Relaxed structures: RbSb

Films of RbSb with (001) faces were cut to different thicknesses. Each has the bulk's composition, and bare surfaces. The in-plane lattice was held at the bulk's, and all atoms relaxed.

RbSb (P212121), relaxed in HSE06:
{"group": "P2_12_12_1", "cell": {"a": 7.249, "b": 7.476, "c": 12.94}, "sites": [["Rb", "4a", 0.0968, 0.1012, 0.419], ["Rb", "4a", 0.1685, 0.3482, 0.7896], ["Sb", "4a", 0.0924, 0.5568, 0.5342], ["Sb", "4a", 0.1697, 0.175, 0.1171]]}

The (001) surface of RbSb (P212121), 6.4 Å film, relaxed in HSE06:
8
Lattice="7.2488 0 0 0 7.4756 0 0 0 18.3781" pbc="T T F"
Rb 4.776 2.771 6.669
Sb 1.163 2.429 7.691
Rb 6.708 6.718 8.246
Sb 3.013 0.403 8.618
Sb 6.638 3.335 9.76
Rb 3.083 4.495 10.132
Sb 4.787 1.309 10.687
Rb 1.152 0.967 11.709

The (001) surface of RbSb (P212121), 6.4 Å film, relaxed in PBEsol:
8
Lattice="7.1986 0 0 0 7.2951 0 0 0 18.3781" pbc="T T F"
Rb 4.732 2.787 6.743
Sb 1.148 2.438 7.709
Rb 6.681 6.558 8.192
Sb 2.99 0.368 8.566
Sb 6.589 3.279 9.812
Rb 3.082 4.385 10.186
Sb 4.747 1.209 10.669
Rb 1.133 0.861 11.635

The (001) surface of RbSb (P212121), 6.4 Å film, relaxed in r2SCAN:
8
Lattice="7.2588 0 0 0 7.4112 0 0 0 18.3781" pbc="T T F"
Rb 4.767 2.838 6.689
Sb 1.157 2.466 7.702
Rb 6.742 6.65 8.181
Sb 3.016 0.393 8.57
Sb 6.646 3.312 9.808
Rb 3.112 4.467 10.197
Sb 4.786 1.24 10.676
Rb 1.138 0.867 11.689

The (001) surface of RbSb (P212121), 12.7 Å film, relaxed in HSE06:
16
Lattice="7.2488 0 0 0 7.4756 0 0 0 24.7479" pbc="T T F"
Rb 4.734 2.772 6.591
Sb 1.185 2.399 7.623
Rb 6.719 6.715 8.204
Sb 3.014 0.393 8.595
Sb 6.597 3.302 9.623
Rb 2.926 4.489 10.197
Sb 4.835 1.279 10.637
Rb 1.248 1.077 11.809
Rb 6.001 4.814 12.939
Sb 2.414 5.017 14.111
Rb 4.323 0.752 14.551
Sb 0.652 7.04 15.125
Sb 4.235 4.131 16.153
Rb 0.529 2.977 16.544
Sb 6.064 6.137 17.125
Rb 2.515 6.51 18.156

The (001) surface of RbSb (P212121), 19.1 Å film, relaxed in HSE06:
24
Lattice="7.2488 0 0 0 7.4756 0 0 0 31.1178" pbc="T T F"
Rb 4.735 2.745 6.536
Sb 1.186 2.369 7.565
Rb 6.719 6.685 8.144
Sb 3.013 0.363 8.537
Sb 6.599 3.269 9.568
Rb 2.928 4.459 10.139
Sb 4.833 1.247 10.58
Rb 1.245 1.05 11.763
Rb 6.025 4.831 12.86
Sb 2.39 5.04 14.047
Rb 4.322 0.758 14.5
Sb 0.66 7.05 15.103
Sb 4.284 4.164 16.014
Rb 0.698 2.98 16.618
Sb 6.014 6.174 17.071
Rb 2.401 6.383 18.257
Rb 4.87 2.687 19.355
Sb 1.208 2.491 20.538
Rb 6.552 6.754 20.979
Sb 2.974 0.469 21.55
Sb 6.637 3.375 22.581
Rb 3.095 4.529 22.974
Sb 4.81 1.368 23.553
Rb 1.11 0.993 24.582

The (001) surface of RbSb (P212121), 19.1 Å film, relaxed in PBEsol:
24
Lattice="7.1986 0 0 0 7.2951 0 0 0 31.1178" pbc="T T F"
Rb 4.701 2.72 6.688
Sb 1.185 2.348 7.666
Rb 6.697 6.522 8.238
Sb 3 0.32 8.619
Sb 6.556 3.204 9.687
Rb 2.924 4.338 10.246
Sb 4.807 1.16 10.691
Rb 1.255 1.024 11.824
Rb 5.958 4.737 12.894
Sb 2.353 4.883 14.032
Rb 4.266 0.734 14.511
Sb 0.643 6.903 15.101
Sb 4.242 4.039 16.017
Rb 0.667 2.914 16.607
Sb 5.952 6.059 17.086
Rb 2.359 6.205 18.223
Rb 4.854 2.623 19.294
Sb 1.208 2.488 20.427
Rb 6.523 6.604 20.872
Sb 2.956 0.444 21.43
Sb 6.6 3.327 22.499
Rb 3.098 4.421 22.879
Sb 4.785 1.3 23.451
Rb 1.101 0.927 24.43

The (001) surface of RbSb (P212121), 19.1 Å film, relaxed in r2SCAN:
24
Lattice="7.2588 0 0 0 7.4112 0 0 0 31.1178" pbc="T T F"
Rb 4.743 2.752 6.54
Sb 1.198 2.373 7.568
Rb 6.758 6.613 8.132
Sb 3.025 0.342 8.539
Sb 6.615 3.241 9.589
Rb 2.951 4.415 10.168
Sb 4.856 1.196 10.604
Rb 1.27 1.052 11.793
Rb 5.999 4.827 12.835
Sb 2.361 4.978 14.027
Rb 4.299 0.752 14.494
Sb 0.642 7 15.112
Sb 4.272 4.117 16.006
Rb 0.669 2.954 16.624
Sb 5.99 6.139 17.091
Rb 2.37 6.289 18.282
Rb 4.899 2.653 19.325
Sb 1.227 2.51 20.513
Rb 6.58 6.702 20.95
Sb 2.986 0.464 21.529
Sb 6.654 3.363 22.579
Rb 3.129 4.504 22.986
Sb 4.827 1.332 23.55
Rb 1.113 0.953 24.578
